Relaxed structures: Ag4VO4

In Ag4VO4, every Ag atom was replaced by Li, Na, Cu or Au. Each began in the structure of Ag4VO4, and the atoms and the lattice relaxed within its symmetry.

Au4VO4 (I-42m), relaxed in PBEsol (VASP):
{"group": "I-42m", "cell": {"a": 8.151, "c": 4.028}, "sites": [["Au", "8g", 0, 0.332, 0.5], ["O", "8i", 0.1255, 0.1255, 0.237], ["V", "2a", 0, 0, 0]]}

Au4VO4 (I-4), held on the lattice of Ag4VO4, relaxed in PBEsol (VASP):
{"group": "I-4", "cell": {"a": 7.788, "c": 4.24}, "sites": [["Au", "8g", 0.0003, 0.3313, 0.5], ["O", "8g", 0.1295, 0.1295, 0.229], ["V", "2a", 0, 0, 0]]}
